Relaxed structures: Pd4S

Films of Pd4S with (100) faces were cut to different thicknesses. Each has the bulk's composition, and bare surfaces. The in-plane lattice was held at the bulk's, and all atoms relaxed.

The (100) surface of Pd4S (P-421c), 5.1 Å film, relaxed in r2SCAN (VASP):
10
Lattice="5.1536 0 0 0 5.6259 0 0 0 17.9345" pbc="T T F"
S 0.234 4.946 6.86
Pd 4.231 3.05 7.431
Pd 3.367 0.237 7.46
Pd 1.672 3.776 8.162
Pd 0.803 1.03 8.254
Pd 3.379 1.783 9.68
Pd 4.249 4.663 9.772
Pd 0.79 2.576 10.474
Pd 1.654 5.389 10.504
S 2.811 3.493 11.074

The (100) surface of Pd4S (P-421c), 7.7 Å film, relaxed in r2SCAN (VASP):
15
Lattice="5.1536 0 0 0 5.6259 0 0 0 20.4889" pbc="T T F"
S 0.543 4.883 6.879
Pd 3.706 3.794 7.125
Pd 4.675 1.275 7.171
Pd 1.244 3.225 8.358
Pd 1.694 0.458 8.555
Pd 4.181 5.137 9.341
Pd 3.864 2.168 9.535
S 2.577 3.865 10.244
Pd 1.29 2.168 10.954
Pd 0.973 5.137 11.148
Pd 3.46 0.458 11.933
Pd 3.91 3.225 12.131
Pd 0.479 1.275 13.318
Pd 1.448 3.794 13.364
S 4.611 4.883 13.61

The (100) surface of Pd4S (P-421c), 10.2 Å film, relaxed in r2SCAN (VASP):
20
Lattice="5.1536 0 0 0 5.6259 0 0 0 23.0433" pbc="T T F"
Pd 3.899 3.788 6.945
Pd 3.51 1.1 7.023
S 0.218 5.477 7.322
Pd 1.539 3.841 8.299
Pd 1.524 1.03 8.849
Pd 4.367 2.472 9.269
Pd 4.164 5.259 9.321
S 2.33 2.793 10.261
Pd 1.081 4.632 11.106
Pd 3.136 0.924 11.459
Pd 0.56 1.889 11.584
Pd 3.658 3.807 11.937
S 4.907 0.02 12.782
Pd 1.588 3.18 13.722
Pd 1.79 0.34 13.775
Pd 4.101 1.783 14.195
Pd 4.116 4.598 14.744
S 2.795 2.961 15.721
Pd 0.933 1.713 16.02
Pd 1.322 4.65 16.099
